Relaxed structures: ZrWSn2S8

In ZrWSn2S8, a fraction x of the S atoms was replaced by Se. Every composition used one cell of 12 atoms with 8 of these sites, and the atoms and the lattice relaxed.

ZrWSn2S8 (C2/m), relaxed in PBEsol (our DFT code):
{"group": "C2/m", "cell": {"a": 12.58, "b": 7.374, "c": 7.014, "beta": 122.89}, "sites": [["S", "4i", 0.2258, 0.5, 0.7338], ["S", "4i", 0.2416, 0.5, 0.2274], ["S", "8j", 0.0026, 0.2616, 0.2673], ["Sn", "4f", 0.25, 0.25, 0.5], ["W", "2d", 0, 0.5, 0.5], ["Zr", "2b", 0, 0.5, 0]]}

ZrWSn2S8 (C2/m), relaxed in BEEF-vdW (VASP):
{"group": "C2/m", "cell": {"a": 12.805, "b": 7.571, "c": 7.19, "beta": 122.97}, "sites": [["S", "4i", 0.2244, 0.5, 0.7281], ["S", "4i", 0.2391, 0.5, 0.2299], ["S", "8j", 0.0029, 0.2677, 0.2683], ["Sn", "4f", 0.25, 0.25, 0.5], ["W", "2d", 0, 0.5, 0.5], ["Zr", "2b", 0, 0.5, 0]]}

ZrWSn2S8 (C2/m), relaxed in r2SCAN+D3(BJ)-ATM (our DFT code):
{"group": "C2/m", "cell": {"a": 12.615, "b": 7.368, "c": 7.113, "beta": 123.23}, "sites": [["S", "4i", 0.2275, 0.5, 0.7305], ["S", "4i", 0.2427, 0.5, 0.2327], ["S", "8j", 0.003, 0.2622, 0.2681], ["Sn", "4f", 0.25, 0.25, 0.5], ["W", "2d", 0, 0.5, 0.5], ["Zr", "2b", 0, 0.5, 0]]}

ZrWSn2S8 (C2/m), relaxed in HSE06 (our DFT code):
{"group": "C2/m", "cell": {"a": 12.655, "b": 7.461, "c": 7.153, "beta": 123.23}, "sites": [["S", "4i", 0.2256, 0.5, 0.7244], ["S", "4i", 0.2412, 0.5, 0.2347], ["S", "8j", 0.0038, 0.267, 0.2698], ["Sn", "4f", 0.25, 0.25, 0.5], ["W", "2d", 0, 0.5, 0.5], ["Zr", "2b", 0, 0.5, 0]]}

ZrWSn2Se3S5 (P1), relaxed in PBEsol (our DFT code):
12
Lattice="6.547 -3.7265 0.2055 6.5879 3.7976 0.2222 -4.1764 -0.0101 5.6877" pbc="T T T"
Sn 3.332 1.913 0.154
S 5.359 -1.769 1.651
S 5.435 1.744 1.75
S 2.511 0.028 1.754
Se 8.678 0.106 1.939
W 4.58 -0.07 2.972
Se 0.338 -0.007 4.223
S 6.465 0.044 4.387
Se 3.373 1.921 4.391
S 3.591 -1.739 4.481
Zr 2.46 -0.021 5.894
Sn 5.56 1.972 5.949

ZrWSn2Se3S5 (P1), relaxed in r2SCAN+D3(BJ)-ATM (our DFT code):
12
Lattice="6.5785 -3.7257 0.1442 6.6212 3.7999 0.1577 -4.2547 -0.0134 5.792" pbc="T T T"
Sn 3.316 1.899 0.116
S 5.394 -1.755 1.637
S 2.516 0.019 1.71
S 5.432 1.747 1.704
Se 8.726 0.091 1.841
W 4.598 -0.054 2.95
Se 0.242 -0.014 4.294
S 6.446 0.031 4.423
Se 3.381 1.929 4.423
S 3.552 -1.723 4.479
Zr 2.408 -0.006 5.905
Sn 5.553 1.956 5.984

ZrWSn2Se3S5 (P1), relaxed in HSE06 (our DFT code):
12
Lattice="6.6096 -3.7676 0.1411 6.6568 3.8508 0.1674 -4.2737 -0.0061 5.8106" pbc="T T T"
Sn 3.333 1.922 0.132
S 5.42 -1.742 1.638
S 2.561 0.028 1.726
S 5.454 1.739 1.706
Se 8.772 0.113 1.824
W 4.645 -0.062 2.951
Se 0.238 -0.013 4.346
Se 3.408 1.927 4.423
S 3.591 -1.703 4.502
S 6.436 0.04 4.46
Zr 2.43 0.013 5.915
Sn 5.555 2.007 6.01

ZrWSn2Se4S4 (P-1), relaxed in PBEsol (our DFT code):
{"group": "P-1", "cell": {"a": 7.086, "b": 7.361, "c": 7.439, "alpha": 61.03, "beta": 63.37, "gamma": 62.58}, "sites": [["S", "2i", 0.2711, 0.2632, 0.7237], ["S", "2i", 0.2772, 0.7205, 0.7185], ["Se", "2i", 0.2167, 0.252, 0.2503], ["Se", "2i", 0.2573, 0.7589, 0.2486], ["Sn", "1e", 0.5, 0.5, 0], ["Sn", "1f", 0.5, 0, 0.5], ["W", "1h", 0.5, 0.5, 0.5], ["Zr", "1g", 0, 0.5, 0.5]]}

ZrWSn2Se4S4 (P-1), relaxed in BEEF-vdW (VASP):
{"group": "P-1", "cell": {"a": 7.293, "b": 7.535, "c": 7.605, "alpha": 61.59, "beta": 63.56, "gamma": 62.55}, "sites": [["S", "2i", 0.2724, 0.2712, 0.7155], ["S", "2i", 0.2845, 0.7188, 0.716], ["Se", "2i", 0.2203, 0.2537, 0.2534], ["Se", "2i", 0.2578, 0.7517, 0.2539], ["Sn", "1e", 0.5, 0.5, 0], ["Sn", "1f", 0.5, 0, 0.5], ["W", "1h", 0.5, 0.5, 0.5], ["Zr", "1g", 0, 0.5, 0.5]]}

ZrWSn2Se4S4 (P-1), relaxed in r2SCAN+D3(BJ)-ATM (our DFT code):
{"group": "P-1", "cell": {"a": 7.218, "b": 7.4, "c": 7.455, "alpha": 60.79, "beta": 63.15, "gamma": 62.13}, "sites": [["S", "2i", 0.2733, 0.2646, 0.7214], ["S", "2i", 0.2819, 0.7223, 0.7191], ["Se", "2i", 0.2233, 0.2525, 0.2496], ["Se", "2i", 0.2583, 0.7562, 0.2482], ["Sn", "1e", 0.5, 0.5, 0], ["Sn", "1f", 0.5, 0, 0.5], ["W", "1h", 0.5, 0.5, 0.5], ["Zr", "1g", 0, 0.5, 0.5]]}

ZrWSn2Se4S4 (P-1), relaxed in HSE06 (our DFT code):
{"group": "P-1", "cell": {"a": 7.267, "b": 7.432, "c": 7.506, "alpha": 61.39, "beta": 63.19, "gamma": 62.21}, "sites": [["S", "2i", 0.2739, 0.27, 0.7155], ["S", "2i", 0.2884, 0.7204, 0.7179], ["Se", "2i", 0.2263, 0.2506, 0.2535], ["Se", "2i", 0.261, 0.7499, 0.2531], ["Sn", "1e", 0.5, 0.5, 0], ["Sn", "1f", 0.5, 0, 0.5], ["W", "1h", 0.5, 0.5, 0.5], ["Zr", "1g", 0, 0.5, 0.5]]}

ZrWSn2Se6S2 (C2/m), relaxed in PBEsol (our DFT code):
{"group": "C2/m", "cell": {"a": 12.869, "b": 7.574, "c": 7.12, "beta": 121.9}, "sites": [["S", "4i", 0.217, 0.5, 0.7183], ["Se", "4i", 0.2457, 0.5, 0.2148], ["Se", "8j", 0.0022, 0.2483, 0.7403], ["Sn", "4f", 0.25, 0.25, 0.5], ["W", "2d", 0, 0.5, 0.5], ["Zr", "2b", 0, 0.5, 0]]}

ZrWSn2Se6S2 (C2/m), relaxed in r2SCAN+D3(BJ)-ATM (our DFT code):
{"group": "C2/m", "cell": {"a": 12.943, "b": 7.565, "c": 7.319, "beta": 122.59}, "sites": [["S", "4i", 0.2189, 0.5, 0.7129], ["Se", "4i", 0.2468, 0.5, 0.225], ["Se", "8j", 0.0017, 0.2515, 0.739], ["Sn", "4f", 0.25, 0.25, 0.5], ["W", "2d", 0, 0.5, 0.5], ["Zr", "2b", 0, 0.5, 0]]}

ZrWSn2Se6S2 (C2/m), relaxed in HSE06 (our DFT code):
{"group": "C2/m", "cell": {"a": 12.979, "b": 7.667, "c": 7.388, "beta": 122.65}, "sites": [["S", "4i", 0.2173, 0.5, 0.7059], ["Se", "4i", 0.2454, 0.5, 0.2276], ["Se", "8j", 0.0011, 0.2572, 0.7367], ["Sn", "4f", 0.25, 0.25, 0.5], ["W", "2d", 0, 0.5, 0.5], ["Zr", "2b", 0, 0.5, 0]]}

ZrWSn2Se8 (C2/m), relaxed in PBEsol (our DFT code):
{"group": "C2/m", "cell": {"a": 13.123, "b": 7.758, "c": 7.087, "beta": 122.36}, "sites": [["Se", "4i", 0.2258, 0.5, 0.7473], ["Se", "4i", 0.2419, 0.5, 0.2124], ["Se", "8j", 0.001, 0.2538, 0.2633], ["Sn", "4f", 0.25, 0.25, 0.5], ["W", "2d", 0, 0.5, 0.5], ["Zr", "2b", 0, 0.5, 0]]}

ZrWSn2Se8 (C2/m), relaxed in BEEF-vdW (VASP):
{"group": "C2/m", "cell": {"a": 13.416, "b": 7.958, "c": 7.452, "beta": 122.98}, "sites": [["Se", "4i", 0.2257, 0.5, 0.7377], ["Se", "4i", 0.2408, 0.5, 0.2226], ["Se", "8j", 0.0001, 0.2628, 0.7366], ["Sn", "4f", 0.25, 0.25, 0.5], ["W", "2d", 0, 0.5, 0.5], ["Zr", "2b", 0, 0.5, 0]]}

ZrWSn2Se8 (C2/m), relaxed in r2SCAN+D3(BJ)-ATM (our DFT code):
{"group": "C2/m", "cell": {"a": 13.178, "b": 7.691, "c": 7.382, "beta": 123.38}, "sites": [["Se", "4i", 0.2292, 0.5, 0.7393], ["Se", "4i", 0.2444, 0.5, 0.227], ["Se", "8j", 0.0001, 0.2572, 0.7363], ["Sn", "4f", 0.25, 0.25, 0.5], ["W", "2d", 0, 0.5, 0.5], ["Zr", "2b", 0, 0.5, 0]]}

ZrWSn2Se8 (C2/m), relaxed in HSE06 (our DFT code):
{"group": "C2/m", "cell": {"a": 13.217, "b": 7.8, "c": 7.428, "beta": 123.3}, "sites": [["Se", "4i", 0.2271, 0.5, 0.7332], ["Se", "4i", 0.2426, 0.5, 0.2284], ["Se", "8j", 0.0009, 0.2626, 0.2659], ["Sn", "4f", 0.25, 0.25, 0.5], ["W", "2d", 0, 0.5, 0.5], ["Zr", "2b", 0, 0.5, 0]]}
